Relaxed structures: Mg2STe

In Mg2STe, a fraction x of the Mg atoms was replaced by Zn. Every composition used one cell of 8 atoms with 4 of these sites, and the atoms and the lattice relaxed.

Mg3ZnS2Te2 (C2), relaxed in PBEsol:
{"group": "C2", "cell": {"a": 13.12, "b": 5.993, "c": 5.951, "beta": 115.95}, "sites": [["Mg", "2a", 0, 0.5795, 0], ["Mg", "4c", 0.2498, 0.1229, 0.2955], ["S", "4c", 0.1205, 0.3688, 0.3804], ["Te", "4c", 0.1222, 0.8876, 0.8635], ["Zn", "2b", 0, 0.1619, 0.5]]}

MgZn3S2Te2 (C2), relaxed in r2SCAN:
{"group": "C2", "cell": {"a": 12.926, "b": 5.819, "c": 5.842, "beta": 116.14}, "sites": [["Mg", "2b", 0, 0.8236, 0.5], ["S", "4c", 0.1296, 0.6196, 0.8899], ["Te", "4c", 0.1268, 0.1355, 0.3712], ["Zn", "2a", 0, 0.4139, 0], ["Zn", "4c", 0.2499, 0.8761, 0.2118]]}

MgZn3S2Te2 (C2), relaxed in PBEsol:
{"group": "C2", "cell": {"a": 12.82, "b": 5.78, "c": 5.811, "beta": 116.06}, "sites": [["Mg", "2b", 0, 0.8211, 0.5], ["S", "4c", 0.1304, 0.619, 0.8924], ["Te", "4c", 0.1268, 0.1366, 0.3711], ["Zn", "2a", 0, 0.4145, 0], ["Zn", "4c", 0.25, 0.8765, 0.212]]}
